Relaxed structures: Ir4Ni

Films of Ir4Ni with (10-11) faces were cut to different thicknesses. Each has the bulk's composition, and bare surfaces. Indices refer to the conventional cell of the ordered crystal (R-3m). On the cubic axes of the simpler crystal in which Ni and Ir aren't told apart, (10-11) is of the type {733}. The in-plane lattice was held at the bulk's, and all atoms relaxed.

Ir4Ni (R-3m), relaxed in PBEsol:
{"group": "R-3m", "cell": {"a": 2.687, "c": 32.224}, "sites": [["Ir", "6c", 0, 0, 0.2011], ["Ir", "6c", 0, 0, 0.3968], ["Ni", "3a", 0, 0, 0]]}

Ir4Ni (R-3m), relaxed in r2SCAN+rVV10:
{"group": "R-3m", "cell": {"a": 2.69, "c": 32.203}, "sites": [["Ir", "6c", 0, 0, 0.2011], ["Ir", "6c", 0, 0, 0.3965], ["Ni", "3a", 0, 0, 0]]}

The (10-11) surface of Ir4Ni (R-3m), 4.6 Å film, relaxed in r2SCAN:
10
Lattice="10.8795 -0.0001 0 -0.3345 2.6773 0 0 0 17.1643" pbc="T T F"
Ir 1.841 0.23 6.565
Ir 4.245 0.53 7.32
Ni -0.145 1.341 7.512
Ir 6.257 2.141 7.598
Ir 8.695 2.446 8.386
Ir 2.184 1.632 8.779
Ir 4.623 1.937 9.566
Ni 0.48 0.06 9.652
Ir 6.969 0.871 9.845
Ir 9.373 1.171 10.599

The (10-11) surface of Ir4Ni (R-3m), 4.6 Å film, relaxed in PBEsol:
10
Lattice="10.8527 0.0021 0 -0.3332 2.6663 0 0 0 17.1643" pbc="T T F"
Ir 1.843 0.23 6.58
Ir 4.23 0.529 7.341
Ni -0.146 1.336 7.521
Ir 6.242 2.134 7.583
Ir 8.657 2.436 8.372
Ir 2.196 1.628 8.793
Ni 0.48 0.06 9.643
Ir 4.611 1.93 9.581
Ir 6.956 0.869 9.823
Ir 9.344 1.168 10.584

The (10-11) surface of Ir4Ni (R-3m), 4.6 Å film, relaxed in r2SCAN+rVV10:
10
Lattice="10.847 -0.0002 0 -0.3336 2.6694 0 0 0 17.1643" pbc="T T F"
Ir 1.835 0.229 6.562
Ir 4.232 0.529 7.32
Ni -0.145 1.337 7.514
Ir 6.242 2.136 7.599
Ir 8.67 2.439 8.388
Ir 2.177 1.628 8.776
Ir 4.605 1.931 9.566
Ni 0.479 0.06 9.651
Ir 6.948 0.868 9.844
Ir 9.345 1.168 10.602

The (10-11) surface of Ir4Ni (R-3m), 7.0 Å film, relaxed in r2SCAN:
15
Lattice="10.8795 -0.0001 0 -0.3345 2.6773 0 0 0 19.4861" pbc="T T F"
Ir 2.049 0.256 6.727
Ir 6.324 2.15 7.141
Ni -0.027 1.356 7.579
Ir 4.408 0.551 7.776
Ir 8.708 2.448 8.26
Ir 2.131 1.626 8.935
Ir 6.778 0.847 9.333
Ni 0.335 0.042 9.743
Ir 4.436 1.914 10.153
Ir 9.083 1.135 10.552
Ir 2.506 0.313 11.226
Ir 6.806 2.21 11.71
Ni 0.362 1.405 11.907
Ir 4.89 0.611 12.346
Ir 9.165 2.505 12.759

The (10-11) surface of Ir4Ni (R-3m), 7.0 Å film, relaxed in PBEsol:
15
Lattice="10.8527 0.0021 0 -0.3332 2.6663 0 0 0 19.4861" pbc="T T F"
Ir 2.054 0.257 6.736
Ir 6.309 2.142 7.123
Ni -0.025 1.351 7.596
Ir 4.399 0.55 7.804
Ir 8.672 2.438 8.261
Ir 2.139 1.621 8.941
Ir 6.751 0.844 9.319
Ni 0.334 0.042 9.743
Ir 4.436 1.908 10.167
Ir 9.048 1.131 10.545
Ir 2.514 0.314 11.226
Ir 6.788 2.202 11.682
Ni 0.36 1.399 11.89
Ir 4.878 0.609 12.363
Ir 9.133 2.495 12.75

The (10-11) surface of Ir4Ni (R-3m), 7.0 Å film, relaxed in r2SCAN+rVV10:
15
Lattice="10.847 -0.0002 0 -0.3336 2.6694 0 0 0 19.4861" pbc="T T F"
Ir 2.047 0.256 6.729
Ir 6.308 2.144 7.136
Ni -0.025 1.352 7.585
Ir 4.396 0.549 7.788
Ir 8.68 2.44 8.262
Ir 2.125 1.621 8.938
Ir 6.755 0.844 9.33
Ni 0.334 0.042 9.743
Ir 4.426 1.909 10.156
Ir 9.055 1.131 10.549
Ir 2.5 0.312 11.224
Ir 6.784 2.203 11.698
Ni 0.359 1.4 11.901
Ir 4.872 0.609 12.35
Ir 9.133 2.497 12.757

The (10-11) surface of Ir4Ni (R-3m), 9.3 Å film, relaxed in r2SCAN:
20
Lattice="10.8795 -0.0001 0 -0.3345 2.6773 0 0 0 21.808" pbc="T T F"
Ir 2.053 0.257 6.7
Ir 6.317 2.149 7.079
Ni -0.027 1.356 7.588
Ir 4.41 0.551 7.789
Ir 8.692 2.446 8.267
Ir 2.141 1.627 8.917
Ir 6.746 0.843 9.295
Ni 0.321 0.04 9.784
Ir 4.436 1.914 10.216
Ir 9.07 1.133 10.604
Ir 2.479 0.31 11.204
Ir 6.778 2.206 11.592
Ni 0.348 1.403 12.024
Ir 4.803 0.6 12.513
Ir 9.073 2.493 12.891
Ir 2.522 1.675 13.541
Ir 7.139 0.892 14.019
Ni 0.696 0.087 14.22
Ir 4.897 1.971 14.729
Ir 9.495 1.186 15.108

The (10-11) surface of Ir4Ni (R-3m), 9.3 Å film, relaxed in PBEsol:
20
Lattice="10.8527 0.0021 0 -0.3332 2.6663 0 0 0 21.808" pbc="T T F"
Ir 2.048 0.256 6.717
Ir 6.301 2.141 7.087
Ni -0.029 1.35 7.613
Ir 4.395 0.549 7.808
Ir 8.659 2.436 8.273
Ir 2.143 1.622 8.927
Ir 6.727 0.841 9.3
Ni 0.32 0.04 9.793
Ir 4.428 1.907 10.217
Ir 9.038 1.129 10.602
Ir 2.483 0.31 11.206
Ir 6.759 2.199 11.591
Ni 0.347 1.397 12.015
Ir 4.793 0.599 12.508
Ir 9.044 2.484 12.881
Ir 2.529 1.67 13.535
Ir 7.125 0.89 14
Ni 0.697 0.087 14.195
Ir 4.886 1.964 14.721
Ir 9.472 1.184 15.091

The (10-11) surface of Ir4Ni (R-3m), 9.3 Å film, relaxed in r2SCAN+rVV10:
20
Lattice="10.847 -0.0002 0 -0.3336 2.6694 0 0 0 21.808" pbc="T T F"
Ir 2.05 0.256 6.706
Ir 6.303 2.143 7.082
Ni -0.026 1.352 7.596
Ir 4.399 0.55 7.802
Ir 8.666 2.438 8.273
Ir 2.135 1.622 8.921
Ir 6.725 0.84 9.298
Ni 0.321 0.04 9.786
Ir 4.422 1.908 10.218
Ir 9.043 1.13 10.604
Ir 2.471 0.309 11.204
Ir 6.758 2.2 11.59
Ni 0.346 1.399 12.022
Ir 4.789 0.598 12.51
Ir 9.046 2.486 12.887
Ir 2.514 1.67 13.535
Ir 7.115 0.889 14.006
Ni 0.693 0.087 14.212
Ir 4.878 1.965 14.726
Ir 9.464 1.183 15.103
